Crystal record: SnGeSeS (Pc)

This crystal was built from SnS (Pnma) by making a 2 + 2 superlattice of Sn and Ge (010) planes, then replacing 50% of the S by Se in an ordered pattern.

How was it computed?
The geometry is from r2SCAN+rVV10 (VASP, 500 eV cutoff) under symmetry constraints. Single-point runs followed with the hybrid HSE06 (VASP) and LAK (VASP). Values from rev-vdW-DF2 (VASP) follow a separate relaxation.

Computing times, on virtual CPUs of a shared Intel Xeon server
Method | k-points | One run
r2SCAN+rVV10 (VASP) | 6×4×3 | 4.9 min on 16 CPUs
rev-vdW-DF2 (VASP) | 6×4×3 | 3.3 min on 12 CPUs
LAK (VASP) | 6×4×3 | 6.7 min on 2 CPUs
B1WC (VASP) | 4×2×2 | 13 min on 16 CPUs
HSE06 (VASP) | 4×2×2 | 18 min on 16 CPUs
One run is the wall time to compute the 16-atom cell from scratch, at fixed geometry with those k-points, plus any analysis of its bands, orbitals and charges, which differs between methods.

The formation energy's elemental references include the S8 molecule.

Where are the atoms?
The crystal is monoclinic, Pc (No. 7), with a = 7.729 Å, b = 4.536 Å, c = 11.053 Å, β = 91.0°. Its sites are S 2a (0.862, 0.234, 0.1534), 2a (0.383, 0.252, 0.1512); Se 2a (0.636, 0.736, 0.3532), 2a (0.119, 0.248, 0.8544); Ge 2a (0.874, 0.127, 0.3669), 2a (0.624, 0.589, 0.1267); Sn 2a (0.383, 0.148, 0.3855), 2a (0.117, 0.612, 0.1086).

What does the calculation predict?
Property | Method and value
Band gap (eV) | r2SCAN+rVV10 gives 1.03, HSE06 gives 1.23, rev-vdW-DF2 gives 0.84, LAK gives 1.19
Formation energy (eV/atom) | r2SCAN+rVV10 gives −0.385, rev-vdW-DF2 gives −0.420
Volume per atom (Å³) | r2SCAN+rVV10 gives 24.22, rev-vdW-DF2 gives 24.21
Harmonic-mean electron mass (m_e) | r2SCAN+rVV10 gives 0.332
Harmonic-mean hole mass (m_e) | r2SCAN+rVV10 gives 0.83

In r2SCAN+rVV10 the gap is indirect.

What is known of its stability?
Its r2SCAN+rVV10 energy of mixing from SnGeS2 and SnGeSe2 in the P21/c structure is +6 meV/atom.